Relaxed structures: RuSi

A uniaxial stress strained RuSi along [110]. Positive strain is tensile. The atoms and the rest of the lattice relaxed, so that the only stress is the imposed one.

RuSi (P213), relaxed in HSE06:
{"group": "P2_13", "cell": {"a": 4.684}, "sites": [["Ru", "4a", 0.1213, 0.1213, 0.1213], ["Si", "4a", 0.0875, 0.5875, 0.9125]]}

RuSi (P213), +0.8% uniaxial strain along [110], relaxed in HSE06:
{"group": "P2_1", "cell": {"a": 4.702, "b": 4.665, "c": 4.702, "beta": 90.47}, "sites": [["Ru", "2a", 0.1225, 0.8783, 0.6285], ["Ru", "2a", 0.3776, 0.1211, 0.1293], ["Si", "2a", 0.0871, 0.4119, 0.8368], ["Si", "2a", 0.4127, 0.5887, 0.3362]]}

RuSi (P213), +0.8% uniaxial strain along [110], relaxed in PBEsol:
{"group": "P2_1", "cell": {"a": 4.707, "b": 4.671, "c": 4.708, "beta": 90.47}, "sites": [["Ru", "2a", 0.1201, 0.8807, 0.6309], ["Ru", "2a", 0.3801, 0.1187, 0.1316], ["Si", "2a", 0.0878, 0.4112, 0.8377], ["Si", "2a", 0.412, 0.5895, 0.337]]}

RuSi (P213), +0.8% uniaxial strain along [110], relaxed in r2SCAN:
{"group": "P2_1", "cell": {"a": 4.723, "b": 4.685, "c": 4.724, "beta": 90.46}, "sites": [["Ru", "2a", 0.1218, 0.879, 0.6293], ["Ru", "2a", 0.3784, 0.1204, 0.1301], ["Si", "2a", 0.087, 0.4116, 0.8369], ["Si", "2a", 0.4128, 0.589, 0.3361]]}

RuSi (P213), +1.6% uniaxial strain along [110], relaxed in HSE06:
{"group": "P2_1", "cell": {"a": 4.719, "b": 4.648, "c": 4.721, "beta": 90.94}, "sites": [["Ru", "2a", 0.1235, 0.878, 0.6283], ["Ru", "2a", 0.3766, 0.1208, 0.1298], ["Si", "2a", 0.0868, 0.4114, 0.8361], ["Si", "2a", 0.4129, 0.5898, 0.335]]}

RuSi (P213), +1.6% uniaxial strain along [110], relaxed in PBEsol:
{"group": "P2_1", "cell": {"a": 4.725, "b": 4.652, "c": 4.727, "beta": 90.94}, "sites": [["Ru", "2a", 0.1212, 0.8803, 0.6308], ["Ru", "2a", 0.3791, 0.1184, 0.1321], ["Si", "2a", 0.0874, 0.4106, 0.8372], ["Si", "2a", 0.4123, 0.5906, 0.3359]]}

RuSi (P213), +1.6% uniaxial strain along [110], relaxed in r2SCAN:
{"group": "P2_1", "cell": {"a": 4.741, "b": 4.668, "c": 4.742, "beta": 90.93}, "sites": [["Ru", "2a", 0.1229, 0.8786, 0.6291], ["Ru", "2a", 0.3774, 0.1201, 0.1305], ["Si", "2a", 0.0865, 0.4111, 0.8364], ["Si", "2a", 0.413, 0.5901, 0.335]]}

RuSi (P213), +2.4% uniaxial strain along [110], relaxed in HSE06:
{"group": "P2_1", "cell": {"a": 4.737, "b": 4.631, "c": 4.74, "beta": 91.4}, "sites": [["Ru", "2a", 0.1246, 0.8777, 0.6281], ["Ru", "2a", 0.3756, 0.1205, 0.1304], ["Si", "2a", 0.0865, 0.411, 0.8354], ["Si", "2a", 0.413, 0.5908, 0.334]]}

RuSi (P213), +2.4% uniaxial strain along [110], relaxed in PBEsol:
{"group": "P2_1", "cell": {"a": 4.742, "b": 4.635, "c": 4.747, "beta": 91.41}, "sites": [["Ru", "2a", 0.1223, 0.88, 0.6305], ["Ru", "2a", 0.3781, 0.1181, 0.1326], ["Si", "2a", 0.087, 0.4101, 0.8366], ["Si", "2a", 0.4125, 0.5917, 0.3348]]}

RuSi (P213), +2.4% uniaxial strain along [110], relaxed in r2SCAN:
{"group": "P2_1", "cell": {"a": 4.759, "b": 4.65, "c": 4.762, "beta": 91.39}, "sites": [["Ru", "2a", 0.124, 0.8783, 0.6288], ["Ru", "2a", 0.3764, 0.1199, 0.1311], ["Si", "2a", 0.0861, 0.4106, 0.8358], ["Si", "2a", 0.4133, 0.5912, 0.3338]]}

RuSi (P213), +2.4% uniaxial strain along [110], other dimensions held, relaxed in HSE06:
{"group": "P2_1", "cell": {"a": 4.74, "b": 4.684, "c": 4.74, "beta": 91.36}, "sites": [["Ru", "2a", 0.1287, 0.8781, 0.3757], ["Ru", "2a", 0.3735, 0.6237, 0.8754], ["Si", "2a", 0.1639, 0.0873, 0.9138], ["Si", "2a", 0.3345, 0.4108, 0.4134]]}

RuSi (P213), +2.4% uniaxial strain along [110], other dimensions held, relaxed in PBEsol:
{"group": "P2_1", "cell": {"a": 4.746, "b": 4.69, "c": 4.746, "beta": 91.36}, "sites": [["Ru", "2a", 0.1309, 0.8804, 0.3781], ["Ru", "2a", 0.3711, 0.6215, 0.8777], ["Si", "2a", 0.1629, 0.088, 0.9132], ["Si", "2a", 0.3353, 0.4101, 0.4128]]}

RuSi (P213), +2.4% uniaxial strain along [110], other dimensions held, relaxed in r2SCAN:
{"group": "P2_1", "cell": {"a": 4.761, "b": 4.705, "c": 4.761, "beta": 91.36}, "sites": [["Ru", "2a", 0.1292, 0.8786, 0.3763], ["Ru", "2a", 0.373, 0.6233, 0.8759], ["Si", "2a", 0.1636, 0.0874, 0.9141], ["Si", "2a", 0.3343, 0.4107, 0.4135]]}
